Relaxed structures: Mg2Ir5B2Ge

In Mg2Ir5B2Ge, one B atom in 8 was replaced by C, P or Ga. All runs used one cell of 40 atoms, in which the atoms and the lattice relaxed.

Mg2Ir5B2Ge (P4/mbm), relaxed in r2SCAN+D3(BJ)-ATM:
{"group": "P4/mbm", "cell": {"a": 9.383, "c": 2.916}, "sites": [["B", "4g", 0.1252, 0.3748, 0], ["Ge", "2a", 0, 0, 0], ["Ir", "2c", 0, 0.5, 0.5], ["Ir", "8j", 0.0727, 0.213, 0.5], ["Mg", "4g", 0.1751, 0.6751, 0]]}

C substituting for B in Mg2Ir5B2Ge (P4/mbm), 1 in 8, relaxed in r2SCAN:
{"group": "Amm2", "cell": {"a": 5.836, "b": 13.306, "c": 13.3}, "sites": [["B", "2a", 0, 0, 0.1272], ["B", "2b", 0.5, 0, 0.1237], ["B", "2b", 0.5, 0, 0.8749], ["B", "4d", 0, 0.1249, 0.4997], ["B", "4e", 0.5, 0.1251, 0.4996], ["C", "2a", 0, 0, 0.8735], ["Ge", "4d", 0, 0.2491, 0.2495], ["Ge", "4e", 0.5, 0.249, 0.7504], ["Ir", "4c", 0.2464, 0, 0.999], ["Ir", "4c", 0.2503, 0, 0.4988], ["Ir", "8f", 0.2472, 0.1054, 0.8211], ["Ir", "8f", 0.2499, 0.1806, 0.393], ["Ir", "8f", 0.2503, 0.1786, 0.6076], ["Ir", "8f", 0.2506, 0.1073, 0.179], ["Mg", "2a", 0, 0, 0.3245], ["Mg", "2a", 0, 0, 0.6722], ["Mg", "2b", 0.5, 0, 0.3241], ["Mg", "2b", 0.5, 0, 0.6744], ["Mg", "4d", 0, 0.1774, 0.0033], ["Mg", "4e", 0.5, 0.1753, 0.0009]]}

C substituting for B in Mg2Ir5B2Ge (P4/mbm), 1 in 8, relaxed in PBEsol:
{"group": "Amm2", "cell": {"a": 5.816, "b": 13.277, "c": 13.271}, "sites": [["B", "2a", 0, 0, 0.1272], ["B", "2b", 0.5, 0, 0.1235], ["B", "2b", 0.5, 0, 0.8751], ["B", "4d", 0, 0.1248, 0.4998], ["B", "4e", 0.5, 0.125, 0.4997], ["C", "2a", 0, 0, 0.874], ["Ge", "4d", 0, 0.2492, 0.2495], ["Ge", "4e", 0.5, 0.249, 0.7505], ["Ir", "4c", 0.2458, 0, 0.999], ["Ir", "4c", 0.2503, 0, 0.4988], ["Ir", "8f", 0.2467, 0.1055, 0.8214], ["Ir", "8f", 0.2499, 0.1803, 0.3928], ["Ir", "8f", 0.2504, 0.1784, 0.6078], ["Ir", "8f", 0.2507, 0.1074, 0.1787], ["Mg", "2a", 0, 0, 0.3244], ["Mg", "2a", 0, 0, 0.6725], ["Mg", "2b", 0.5, 0, 0.324], ["Mg", "2b", 0.5, 0, 0.6746], ["Mg", "4d", 0, 0.1775, 0.0029], ["Mg", "4e", 0.5, 0.1753, 0.0007]]}

P substituting for B in Mg2Ir5B2Ge (P4/mbm), 1 in 8, relaxed in r2SCAN:
{"group": "Amm2", "cell": {"a": 5.902, "b": 13.369, "c": 13.336}, "sites": [["B", "2a", 0, 0, 0.1289], ["B", "2b", 0.5, 0, 0.1313], ["B", "2b", 0.5, 0, 0.8745], ["B", "4d", 0, 0.125, 0.4996], ["B", "4e", 0.5, 0.1249, 0.4997], ["Ge", "4d", 0, 0.2476, 0.249], ["Ge", "4e", 0.5, 0.2458, 0.2481], ["Ir", "4c", 0.2503, 0, 0.499], ["Ir", "4c", 0.2583, 0, 0.0023], ["Ir", "8f", 0.2493, 0.1064, 0.1798], ["Ir", "8f", 0.2496, 0.18, 0.3932], ["Ir", "8f", 0.2502, 0.179, 0.607], ["Ir", "8f", 0.2597, 0.1098, 0.8179], ["Mg", "2a", 0, 0, 0.326], ["Mg", "2a", 0, 0, 0.6693], ["Mg", "2b", 0.5, 0, 0.3261], ["Mg", "2b", 0.5, 0, 0.6717], ["Mg", "4d", 0, 0.1777, 0.0041], ["Mg", "4e", 0.5, 0.1776, 0.0012], ["P", "2a", 0, 0, 0.8748]]}

P substituting for B in Mg2Ir5B2Ge (P4/mbm), 1 in 8, relaxed in PBEsol:
{"group": "Amm2", "cell": {"a": 5.888, "b": 13.336, "c": 13.301}, "sites": [["B", "2a", 0, 0, 0.128], ["B", "2b", 0.5, 0, 0.1315], ["B", "2b", 0.5, 0, 0.8747], ["B", "4d", 0, 0.1249, 0.4997], ["B", "4e", 0.5, 0.1247, 0.4997], ["Ge", "4d", 0, 0.2478, 0.2491], ["Ge", "4e", 0.5, 0.2456, 0.248], ["Ir", "4c", 0.2503, 0, 0.4991], ["Ir", "4c", 0.2593, 0, 0.0025], ["Ir", "8f", 0.2491, 0.1065, 0.1795], ["Ir", "8f", 0.2497, 0.1796, 0.3931], ["Ir", "8f", 0.2501, 0.1787, 0.6071], ["Ir", "8f", 0.2603, 0.1102, 0.8182], ["Mg", "2a", 0, 0, 0.3257], ["Mg", "2a", 0, 0, 0.6698], ["Mg", "2b", 0.5, 0, 0.3259], ["Mg", "2b", 0.5, 0, 0.6719], ["Mg", "4d", 0, 0.1775, 0.0035], ["Mg", "4e", 0.5, 0.1777, 0.0013], ["P", "2a", 0, 0, 0.875]]}

Ga substituting for B in Mg2Ir5B2Ge (P4/mbm), 1 in 8, relaxed in r2SCAN:
{"group": "Amm2", "cell": {"a": 5.926, "b": 13.375, "c": 13.358}, "sites": [["B", "2a", 0, 0, 0.1231], ["B", "2b", 0.5, 0, 0.1315], ["B", "2b", 0.5, 0, 0.8743], ["B", "4d", 0, 0.1252, 0.5001], ["B", "4e", 0.5, 0.1251, 0.5002], ["Ga", "2a", 0, 0, 0.8736], ["Ge", "4d", 0, 0.2492, 0.2498], ["Ge", "4e", 0.5, 0.2437, 0.2468], ["Ir", "4c", 0.2503, 0, 0.5013], ["Ir", "4c", 0.2683, 0, 0.0057], ["Ir", "8f", 0.2473, 0.1059, 0.1819], ["Ir", "8f", 0.2488, 0.1775, 0.3933], ["Ir", "8f", 0.2493, 0.1806, 0.6059], ["Ir", "8f", 0.2692, 0.116, 0.8162], ["Mg", "2a", 0, 0, 0.3269], ["Mg", "2a", 0, 0, 0.6717], ["Mg", "2b", 0.5, 0, 0.3271], ["Mg", "2b", 0.5, 0, 0.6734], ["Mg", "4d", 0, 0.175, 0.0011], ["Mg", "4e", 0.5, 0.1782, 0.9997]]}

Ga substituting for B in Mg2Ir5B2Ge (P4/mbm), 1 in 8, relaxed in PBEsol:
{"group": "Amm2", "cell": {"a": 5.911, "b": 13.347, "c": 13.321}, "sites": [["B", "2a", 0, 0, 0.1223], ["B", "2b", 0.5, 0, 0.1317], ["B", "2b", 0.5, 0, 0.8742], ["B", "4d", 0, 0.125, 0.5001], ["B", "4e", 0.5, 0.125, 0.5002], ["Ga", "2a", 0, 0, 0.8734], ["Ge", "4d", 0, 0.2493, 0.2499], ["Ge", "4e", 0.5, 0.2433, 0.2466], ["Ir", "4c", 0.2504, 0, 0.5012], ["Ir", "4c", 0.2691, 0, 0.0056], ["Ir", "8f", 0.2469, 0.106, 0.1816], ["Ir", "8f", 0.2488, 0.1772, 0.3932], ["Ir", "8f", 0.2491, 0.1802, 0.6061], ["Ir", "8f", 0.2699, 0.1164, 0.8165], ["Mg", "2a", 0, 0, 0.3268], ["Mg", "2a", 0, 0, 0.672], ["Mg", "2b", 0.5, 0, 0.3269], ["Mg", "2b", 0.5, 0, 0.6734], ["Mg", "4d", 0, 0.1749, 0.0008], ["Mg", "4e", 0.5, 0.1784, 0.0003]]}

Ga substituting for B in Mg2Ir5B2Ge (P4/mbm), 1 in 8, relaxed in r2SCAN+D3(BJ)-ATM:
{"group": "Amm2", "cell": {"a": 5.915, "b": 13.344, "c": 13.326}, "sites": [["B", "2a", 0, 0, 0.1231], ["B", "2b", 0.5, 0, 0.1315], ["B", "2b", 0.5, 0, 0.8743], ["B", "4d", 0, 0.1252, 0.5001], ["B", "4e", 0.5, 0.1251, 0.5002], ["Ga", "2a", 0, 0, 0.8735], ["Ge", "4d", 0, 0.2492, 0.2498], ["Ge", "4e", 0.5, 0.2437, 0.2468], ["Ir", "4c", 0.2503, 0, 0.5013], ["Ir", "4c", 0.2682, 0, 0.0056], ["Ir", "8f", 0.2473, 0.106, 0.182], ["Ir", "8f", 0.2488, 0.1775, 0.3932], ["Ir", "8f", 0.2493, 0.1807, 0.606], ["Ir", "8f", 0.2691, 0.116, 0.8162], ["Mg", "2a", 0, 0, 0.3269], ["Mg", "2a", 0, 0, 0.6717], ["Mg", "2b", 0.5, 0, 0.3271], ["Mg", "2b", 0.5, 0, 0.6734], ["Mg", "4d", 0, 0.1749, 0.0011], ["Mg", "4e", 0.5, 0.1781, 0.9998]]}
